Computed properties of Cs2Rb2NiPdSe4 (Pmm2)

Cs2Rb2NiPdSe4 was built from CsKPdSe2 (Imm2) by replacing K by Tl, then making a 1 + 1 superlattice of Pd and Ni (010) planes (on the ordered crystal's own axes), then replacing Tl by Rb.

r2SCAN: meta-GGA DFT (our DFT code), gave the structure
HSE06: hybrid DFT (our DFT code), relaxed for itself
PBEsol: plane-wave DFT (our DFT code), relaxed for itself

Computing times, on virtual CPUs of a shared AMD EPYC server
Method | k-points | One run
r2SCAN (our DFT code) | 7×3×3 | 86 s on 1 CPU
r2SCAN (GPAW) | 7×3×3 | not given
PBEsol (our DFT code) | 7×3×3 | 48 s on 1 CPU
r2SCAN+rVV10 (our DFT code) | 7×3×3 | 56 s on 1 CPU
MGGAC (VASP) | 7×3×3 | not given
CAM-B3LYP (VASP) | 4×2×2 | not given
HSE06 (our DFT code) | 4×2×2 | 2.1 min on 1 CPU
One run is the wall time to compute the 10-atom cell from scratch, at fixed geometry with those k-points, plus any analysis of its bands, orbitals and charges, which differs between methods. Semilocal runs correct the energies, forces and stresses of HSE06 (our DFT code) for a coarse k-mesh, and a single run's time leaves them out.

The properties listed below are for a state with no moment on Ni. The HSE06 k-mesh is coarse, which can put its gap about 0.1 eV off.

The crystal is orthorhombic, Pmm2 (No. 25), with a = 3.734 Å, b = 7.810 Å, c = 10.467 Å. Its sites are Rb 1a (0, 0, 0.3878), 1d (1/2, 1/2, 0.8875); Se 2g (0, 0.195, 0.6916), 2h (1/2, 0.289, 0.1931); Ni 1c (1/2, 0, 0.6920); Pd 1b (0, 1/2, 0.1930); Cs 1a (0, 0, 0.9999), 1d (1/2, 1/2, 0.5027).

At 0 K, PBEsol finds a vibration that is very soft or unstable.

Property | r2SCAN | HSE06 | PBEsol
Band gap (eV) | 0.75 | 1.75 | 0.44
Formation energy (eV/atom) | −0.988 | −0.992 | −0.835
Volume per atom (Å³) | 30.52 | 30.70 | 29.25
Harmonic-mean electron mass (m_e) | 0.784 | 0.677 | 0.919
Harmonic-mean hole mass (m_e) | n/a | 1.01 | n/a

In r2SCAN the gap is indirect; the valence edge is mainly Ni d; the conduction edge is mainly Se p and Pd d. CAM-B3LYP typically makes a semiconductor's gap 2.5 eV too wide. The hybrid CAM-B3LYP in the program VASP disagrees on the band gap, giving 4.27 eV.